Relaxed structures: HfCuGe2

In HfCuGe2, a fraction x of the Cu atoms was replaced by Ag. Every composition used one cell of 16 atoms with 4 of these sites, and the atoms and the lattice relaxed.

HfCuGe2 (P4/nmm), relaxed in r2SCAN (VASP):
{"group": "P4/nmm", "origin": 2, "cell": {"a": 3.764, "c": 9.072}, "sites": [["Cu", "2a", 0.25, 0.75, 0], ["Ge", "2b", 0.25, 0.75, 0.5], ["Ge", "2c", 0.25, 0.25, 0.1759], ["Hf", "2c", 0.25, 0.25, 0.7371]]}

HfCuGe2 (P4/nmm), relaxed in PBEsol (GPAW):
{"group": "P4/nmm", "origin": 2, "cell": {"a": 3.766, "c": 8.96}, "sites": [["Cu", "2a", 0.25, 0.75, 0], ["Ge", "2b", 0.25, 0.75, 0.5], ["Ge", "2c", 0.25, 0.25, 0.1788], ["Hf", "2c", 0.25, 0.25, 0.7382]]}

Hf4Cu3AgGe8 (I-42m), relaxed in PBEsol (GPAW):
{"group": "I-42m", "cell": {"a": 5.348, "c": 18.187}, "sites": [["Ag", "2a", 0, 0, 0], ["Cu", "2b", 0, 0, 0.5], ["Cu", "4c", 0, 0.5, 0], ["Ge", "4d", 0, 0.5, 0.25], ["Ge", "4e", 0, 0, 0.2499], ["Ge", "8i", 0.2428, 0.2428, 0.5932], ["Hf", "8i", 0.2485, 0.2485, 0.8672]]}

Hf2CuAgGe4 (P-4m2), relaxed in r2SCAN (VASP):
{"group": "P-4m2", "cell": {"a": 3.795, "c": 9.371}, "sites": [["Ag", "1a", 0, 0, 0], ["Cu", "1b", 0.5, 0.5, 0], ["Ge", "1c", 0.5, 0.5, 0.5], ["Ge", "1d", 0, 0, 0.5], ["Ge", "2g", 0, 0.5, 0.8072], ["Hf", "2g", 0, 0.5, 0.2707]]}

Hf2CuAgGe4 (P-4m2), relaxed in PBEsol (GPAW):
{"group": "P-4m2", "cell": {"a": 3.795, "c": 9.224}, "sites": [["Ag", "1a", 0, 0, 0], ["Cu", "1b", 0.5, 0.5, 0], ["Ge", "1c", 0.5, 0.5, 0.5], ["Ge", "1d", 0, 0, 0.5], ["Ge", "2g", 0, 0.5, 0.8055], ["Hf", "2g", 0, 0.5, 0.2691]]}

Hf4CuAg3Ge8 (I-42m), relaxed in PBEsol (GPAW):
{"group": "I-42m", "cell": {"a": 5.401, "c": 18.627}, "sites": [["Ag", "2a", 0, 0, 0], ["Ag", "4c", 0, 0.5, 0], ["Cu", "2b", 0, 0, 0.5], ["Ge", "4d", 0, 0.5, 0.25], ["Ge", "4e", 0, 0, 0.25], ["Ge", "8i", 0.2439, 0.2439, 0.4], ["Hf", "8i", 0.2482, 0.2482, 0.136]]}

HfAgGe2 (P4/nmm), relaxed in PBEsol (GPAW):
{"group": "P4/nmm", "origin": 2, "cell": {"a": 3.84, "c": 9.404}, "sites": [["Ag", "2a", 0.25, 0.75, 0], ["Ge", "2b", 0.25, 0.75, 0.5], ["Ge", "2c", 0.25, 0.25, 0.206], ["Hf", "2c", 0.25, 0.25, 0.7255]]}
